Relaxed structures: NaFeF3

In NaFeF3, every Fe atom was replaced by Cr or Co. Each began in the structure of NaFeF3, and the atoms and the lattice relaxed within its symmetry.

NaFeF3 (Cmcm), spin-polarized, relaxed in PBE (VASP):
{"group": "Cmcm", "cell": {"a": 3.128, "b": 10.451, "c": 7.472}, "sites": [["F", "4c", 0, 0.0832, 0.75], ["F", "8f", 0, 0.3698, 0.5575], ["Fe", "4a", 0, 0, 0], ["Na", "4c", 0, 0.2504, 0.25]]}

NaCoF3 (Cmcm), spin-polarized, relaxed in PBE (VASP):
{"group": "Cmcm", "cell": {"a": 3.061, "b": 10.305, "c": 7.474}, "sites": [["Co", "4a", 0, 0, 0], ["F", "4c", 0, 0.075, 0.75], ["F", "8f", 0, 0.3696, 0.5581], ["Na", "4c", 0, 0.2536, 0.25]]}
